Relaxed structures: In2Ga3N5

One point defect at a time was put into In2Ga3N5: N vacancy (site 1 of 3); N vacancy (site 2 of 3). The perfect cell has 30 atoms. Its lattice was held, and the atoms relaxed.

A neutral N vacancy (site 1 of 3) in In2Ga3N5 (C2), 30-atom cell, relaxed in PBEsol (VASP):
29
Lattice="-5.1879 0 -5.2411 5.226 0 -5.2792 5.2069 -7.0483 -0.019" pbc="T T T"
N 3.628 -4.375 -10.144
Ga 2.119 -3.269 -9.508
N 5.869 -6.828 -9.047
In 4.175 -5.655 -8.496
N 2.567 -2.278 -7.88
In 1.101 -5.652 -7.358
In 1.142 -0.751 -7.112
N 4.589 -4.451 -6.767
N -0.544 -2.085 -6.701
Ga 3.099 -3.279 -6.306
Ga -2.074 -0.962 -6.276
N 1.593 -4.379 -5.686
Ga 5.12 -5.602 -5.322
Ga 0.013 -3.285 -5.281
Ga 5.252 -0.928 -5.241
N 3.614 -6.733 -4.877
N 3.665 -2.044 -4.875
Ga 2.094 -5.637 -4.259
Ga 2.142 -1.056 -4.213
N 5.843 -4.518 -3.894
N 0.598 -2.136 -3.821
In 4.224 -3.272 -3.189
In -1.073 -0.947 -3.177
N 7.814 -7.044 -2.696
N 2.636 -4.652 -2.659
In 1.066 -3.298 -2.067
N 4.623 -6.831 -1.445
Ga 3.182 -5.61 -1.079
N 1.586 -2.021 -0.42

A neutral N vacancy (site 2 of 3) in In2Ga3N5 (C2), 30-atom cell, relaxed in PBEsol (VASP):
29
Lattice="-5.1879 0 -5.2411 5.226 0 -5.2792 5.2069 -7.0483 -0.019" pbc="T T T"
N 3.691 -4.403 -10.084
Ga 2.15 -3.315 -9.488
In 4.336 -5.779 -8.497
N 2.649 -7.03 -7.921
N 2.575 -2.279 -7.896
In 1.012 -0.834 -7.441
In 1.118 -5.647 -7.349
N 4.605 -4.481 -6.754
N -0.585 -2.097 -6.681
Ga 8.34 -5.646 -6.268
Ga 3.113 -3.293 -6.32
Ga -2.09 -0.935 -6.267
N 6.797 -6.72 -5.708
N 1.591 -4.37 -5.668
Ga 5.228 -5.611 -5.29
Ga 5.174 -1 -5.322
Ga 0.012 -3.267 -5.248
N 3.618 -6.71 -4.857
N 3.612 -2.049 -4.869
Ga 2.206 -5.541 -4.254
Ga 2.091 -0.945 -4.272
N 5.823 -4.468 -3.835
N 0.606 -2.109 -3.805
In 4.18 -3.267 -3.178
In -1.065 -0.931 -3.171
N 2.624 -4.658 -2.604
In 1.051 -3.28 -2.067
N 4.626 -6.808 -1.427
N 1.579 -2.008 -0.371
